Relaxed structures: AsI3

Hydrostatic pressure was applied to AsI3. The atoms and the lattice relaxed at each pressure.

AsI3 (R-3), at 0.5 GPa, relaxed in r2SCAN+D3(BJ) (VASP) (doubtful):
{"group": "R-3", "cell": {"a": 7.095, "c": 20.072}, "sites": [["As", "6c", 0, 0, 0.1778], ["I", "18f", 0.0056, 0.6785, 0.7493]]}

AsI3 (R-3), at 0.5 GPa, relaxed in rev-vdW-DF2 (VASP):
{"group": "R-3", "cell": {"a": 7.064, "c": 19.816}, "sites": [["As", "6c", 0, 0, 0.1693], ["I", "18f", 0.0027, 0.34, 0.4152]]}

AsI3 (R-3), at 1.5 GPa, relaxed in r2SCAN+D3(BJ) (VASP) (doubtful):
{"group": "R-3", "cell": {"a": 6.985, "c": 19.587}, "sites": [["As", "6c", 0, 0, 0.1722], ["I", "18f", 0.0029, 0.6732, 0.7483]]}

AsI3 (R-3), at 1.5 GPa, relaxed in rev-vdW-DF2 (VASP):
{"group": "R-3", "cell": {"a": 6.972, "c": 19.428}, "sites": [["As", "6c", 0, 0, 0.1687], ["I", "18f", 0.0005, 0.6691, 0.2529]]}
